Relaxed structures: SiO2

One point defect at a time was put into SiO2: O vacancy; Si vacancy. The perfect cell has 27 atoms. Its lattice was held, and the atoms relaxed.

A neutral O vacancy in SiO2 (P3121), 27-atom cell, relaxed in LDA (VASP):
26
Lattice="-2.4386 -4.2239 5.3821 4.8773 0 5.3821 -2.4386 4.2239 5.3821" pbc="T T T"
Si -1.01 1.944 3.794
O 0.244 -1.669 4.693
O -2.057 2.478 4.925
Si 0.978 2.051 5.154
Si -1.185 -1.932 5.397
O -1.69 -0.534 6.022
O 3.281 -0.505 6.095
O 1.245 1.111 6.47
O -1.025 -3.026 6.58
Si 2.263 0.083 7.209
Si -2.538 0.035 7.278
O 1.356 -1.106 7.807
O -1.004 3.145 7.839
O -3.346 -1.153 7.999
O -1.518 0.637 8.368
O 3.165 0.681 8.42
Si 1.257 -2.332 8.849
Si -1.087 2.041 9.014
O 2.606 -2.466 9.716
O -0.054 -2.075 9.75
O 0.333 1.814 9.736
Si 1.338 2.295 10.906
O -1.804 -0.689 11.132
O 1.35 1.188 12.097
Si -2.516 -0.031 12.421
O -1.367 0.504 13.425

A neutral Si vacancy in SiO2 (P3121), 27-atom cell, spin-polarized, relaxed in LDA (VASP):
26
Lattice="-2.4386 -4.2239 5.3821 4.8773 0 5.3821 -2.4386 4.2239 5.3821" pbc="T T T"
Si -1.079 1.999 3.678
O -1.938 -3.058 4.378
O -0.172 -1.901 4.407
O 0.33 1.835 4.444
O -2.236 -0.681 5.578
O 3.105 -0.616 5.974
O -0.852 -2.811 6.383
O 1.358 1.12 6.802
Si -2.753 -0.027 6.973
Si 2.427 0.005 7.306
O -1.578 0.712 7.822
O -1.164 3.324 7.79
O -3.501 -1.019 7.991
O 1.688 -1.088 8.216
O 3.587 0.655 8.209
O 0.76 -3.459 8.455
Si -1.33 2.014 8.744
Si 1.525 -2.268 9.296
O 0.03 1.778 9.573
O 2.584 2.278 10.092
O 0.44 -1.872 10.432
Si 1.097 2.198 10.708
Si -1.07 -2.001 10.995
O -1.506 -0.566 11.584
O 1.042 1.11 11.91
Si -2.523 0.177 12.59
